Relaxed structures: MnAu2Ga

A uniaxial stress strained MnAu2Ga along [110]. Positive strain is tensile. The atoms and the rest of the lattice relaxed, so that the only stress is the imposed one.

MnAu2Ga (Fm-3m), spin-polarized, relaxed in HISS:
{"group": "Fm-3m", "cell": {"a": 6.454}, "sites": [["Au", "8c", 0.25, 0.25, 0.25], ["Ga", "4b", 0, 0, 0.5], ["Mn", "4a", 0, 0, 0]]}

MnAu2Ga (Fm-3m), -1.2% uniaxial strain along [110], spin-polarized, relaxed in r2SCAN:
{"group": "Immm", "cell": {"a": 4.474, "b": 4.503, "c": 6.508}, "sites": [["Au", "4j", 0, 0.5, 0.2493], ["Ga", "2c", 0, 0, 0.5], ["Mn", "2a", 0, 0, 0]]}

MnAu2Ga (Fm-3m), -1.2% uniaxial strain along [110], spin-polarized, relaxed in PBEsol:
{"group": "Immm", "cell": {"a": 4.405, "b": 4.416, "c": 6.494}, "sites": [["Au", "4j", 0, 0.5, 0.2498], ["Ga", "2c", 0, 0, 0.5], ["Mn", "2a", 0, 0, 0]]}

MnAu2Ga (Fm-3m), -1.2% uniaxial strain along [110], spin-polarized, relaxed in r2SCAN+rVV10:
{"group": "Immm", "cell": {"a": 4.45, "b": 4.474, "c": 6.483}, "sites": [["Au", "4j", 0, 0.5, 0.2495], ["Ga", "2c", 0, 0, 0.5], ["Mn", "2a", 0, 0, 0]]}

MnAu2Ga (Fm-3m), -1.2% uniaxial strain along [110], spin-polarized, relaxed in HISS:
{"group": "Immm", "cell": {"a": 4.509, "b": 4.54, "c": 6.558}, "sites": [["Au", "4j", 0, 0.5, 0.2493], ["Ga", "2c", 0, 0, 0.5], ["Mn", "2a", 0, 0, 0]]}

MnAu2Ga (Fm-3m), -1.2% uniaxial strain along [110], spin-polarized, relaxed in HSE06:
{"group": "Immm", "cell": {"a": 4.511, "b": 4.528, "c": 6.585}, "sites": [["Au", "4j", 0, 0.5, 0.2496], ["Ga", "2c", 0, 0, 0.5], ["Mn", "2a", 0, 0, 0]]}

MnAu2Ga (Fm-3m), +1.2% uniaxial strain along [110], spin-polarized, relaxed in r2SCAN:
{"group": "Immm", "cell": {"a": 4.554, "b": 4.583, "c": 6.304}, "sites": [["Au", "4j", 0, 0.5, 0.2495], ["Ga", "2c", 0, 0, 0.5], ["Mn", "2a", 0, 0, 0]]}

MnAu2Ga (Fm-3m), +1.2% uniaxial strain along [110], spin-polarized, relaxed in PBEsol:
{"group": "Immm", "cell": {"a": 4.523, "b": 4.529, "c": 6.163}, "sites": [["Au", "4j", 0, 0.5, 0.2499], ["Ga", "2c", 0, 0, 0.5], ["Mn", "2a", 0, 0, 0]]}

MnAu2Ga (Fm-3m), +1.2% uniaxial strain along [110], spin-polarized, relaxed in r2SCAN+rVV10:
{"group": "Immm", "cell": {"a": 4.534, "b": 4.559, "c": 6.264}, "sites": [["Au", "4j", 0, 0.5, 0.2496], ["Ga", "2c", 0, 0, 0.5], ["Mn", "2a", 0, 0, 0]]}

MnAu2Ga (Fm-3m), +1.2% uniaxial strain along [110], spin-polarized, relaxed in HISS:
{"group": "Immm", "cell": {"a": 4.618, "b": 4.636, "c": 6.272}, "sites": [["Au", "4j", 0, 0.5, 0.2496], ["Ga", "2c", 0, 0, 0.5], ["Mn", "2a", 0, 0, 0]]}

MnAu2Ga (Fm-3m), +1.2% uniaxial strain along [110], spin-polarized, relaxed in HSE06:
{"group": "Immm", "cell": {"a": 4.621, "b": 4.636, "c": 6.279}, "sites": [["Au", "4j", 0, 0.5, 0.2498], ["Ga", "2c", 0, 0, 0.5], ["Mn", "2a", 0, 0, 0]]}

MnAu2Ga (Fm-3m), +2.4% uniaxial strain along [110], spin-polarized, relaxed in r2SCAN:
{"group": "Immm", "cell": {"a": 4.629, "b": 4.637, "c": 6.12}, "sites": [["Au", "4j", 0, 0.5, 0.2499], ["Ga", "2c", 0, 0, 0.5], ["Mn", "2a", 0, 0, 0]]}

MnAu2Ga (Fm-3m), +2.4% uniaxial strain along [110], spin-polarized, relaxed in r2SCAN+rVV10:
{"group": "Immm", "cell": {"a": 4.607, "b": 4.613, "c": 6.083}, "sites": [["Au", "4j", 0, 0.5, 0.2499], ["Ga", "2c", 0, 0, 0.5], ["Mn", "2a", 0, 0, 0]]}

MnAu2Ga (Fm-3m), +2.4% uniaxial strain along [110], other dimensions held, spin-polarized, relaxed in r2SCAN:
{"group": "Immm", "cell": {"a": 4.529, "b": 4.637, "c": 6.404}, "sites": [["Au", "4j", 0, 0.5, 0.2477], ["Ga", "2c", 0, 0, 0.5], ["Mn", "2a", 0, 0, 0]]}

MnAu2Ga (Fm-3m), +2.4% uniaxial strain along [110], other dimensions held, spin-polarized, relaxed in PBEsol:
{"group": "Immm", "cell": {"a": 4.47, "b": 4.577, "c": 6.321}, "sites": [["Au", "4j", 0, 0.5, 0.2484], ["Ga", "2c", 0, 0, 0.5], ["Mn", "2a", 0, 0, 0]]}

MnAu2Ga (Fm-3m), +2.4% uniaxial strain along [110], other dimensions held, spin-polarized, relaxed in r2SCAN+rVV10:
{"group": "Immm", "cell": {"a": 4.505, "b": 4.613, "c": 6.37}, "sites": [["Au", "4j", 0, 0.5, 0.2478], ["Ga", "2c", 0, 0, 0.5], ["Mn", "2a", 0, 0, 0]]}

MnAu2Ga (Fm-3m), +2.4% uniaxial strain along [110], other dimensions held, spin-polarized, relaxed in HISS:
{"group": "Immm", "cell": {"a": 4.564, "b": 4.673, "c": 6.454}, "sites": [["Au", "4j", 0, 0.5, 0.2469], ["Ga", "2c", 0, 0, 0.5], ["Mn", "2a", 0, 0, 0]]}

MnAu2Ga (Fm-3m), +2.4% uniaxial strain along [110], other dimensions held, spin-polarized, relaxed in HSE06:
{"group": "Immm", "cell": {"a": 4.566, "b": 4.675, "c": 6.457}, "sites": [["Au", "4j", 0, 0.5, 0.2477], ["Ga", "2c", 0, 0, 0.5], ["Mn", "2a", 0, 0, 0]]}
